Computed properties of Ba4Sr2Ca3 (C2/m)

The starting structure is a calculated one from the Alexandria database (agm003337104).

How was it computed?
Structure relaxed by r2SCAN in our DFT code. Also run on that structure: the hybrid HSE06 (our DFT code). Relaxed separately: PBEsol (our DFT code) and the machine-learned potential PET-OMat-S.

Computing times, on virtual CPUs of a shared AMD EPYC server
Method | k-points | One run
r2SCAN (our DFT code) | 7×7×3 | 96 s on 2 CPUs
r2SCAN (GPAW) | 7×7×3 | not given
PBEsol (our DFT code) | 7×7×3 | 59 s on 2 CPUs
r2SCAN+rVV10 (our DFT code) | 7×7×3 | 73 s on 2 CPUs
HSE06 (our DFT code) | 7×7×3 | 3.7 min on 12 CPUs
HISS (our DFT code) | 7×7×3 | 2.2 min on 12 CPUs
PET-OMat-S | n/a | under 1 s on 1 CPU
One run is the wall time to compute the 9-atom cell from scratch, at fixed geometry with those k-points, plus any analysis of its bands, orbitals and charges, which differs between methods.

HSE06 tends to make a metal's bands too wide and its moments too large, so a GGA is often nearer to measurement. The density of states is a broadened average over interpolated bands, and can be 20% or more from the value at the Fermi level itself.

Where are the atoms?
data_Ba4Sr2Ca3
_symmetry_space_group_name_H-M 'C2/m'
_symmetry_Int_Tables_number 12
_cell_length_a 20.141
_cell_length_b 4.939
_cell_length_c 10.565
_cell_angle_alpha 90
_cell_angle_beta 108.03
_cell_angle_gamma 90
loop_
_atom_site_label
_atom_site_fract_x
_atom_site_fract_y
_atom_site_fract_z
Ca1 0 0 0
Ca2 0.1144 0 0.6678
Sr1 0.3389 0 0.0149
Ba1 0.2222 0 0.3258
Ba2 0.5489 0 0.3335

What does the calculation predict?
Property | r2SCAN | HSE06 | PBEsol | PET-OMat-S
Formation energy (eV/atom) | 0.034 | n/a | 0.023 | 0.026
Volume per atom (Å³) | 55.52 | n/a | 50.48 | 54.28
Bulk modulus (GPa) | n/a | n/a | 12 | 10
Density of states at E_F (states/eV per atom) | 1.51 | 1.32 | 1.44 | n/a
Shear modulus (GPa) | n/a | n/a | 6 | 8
Debye temperature from elasticity (K) | n/a | n/a | 124 | 142
Highest phonon at Γ (cm⁻¹) | n/a | n/a | 124 | 121

It has no band gap in r2SCAN. It has none in HSE06 or HISS either.

What is known of its stability?
At 0 K, PBEsol finds no imaginary vibration at the zone centre. In r2SCAN it is unstable against its elements.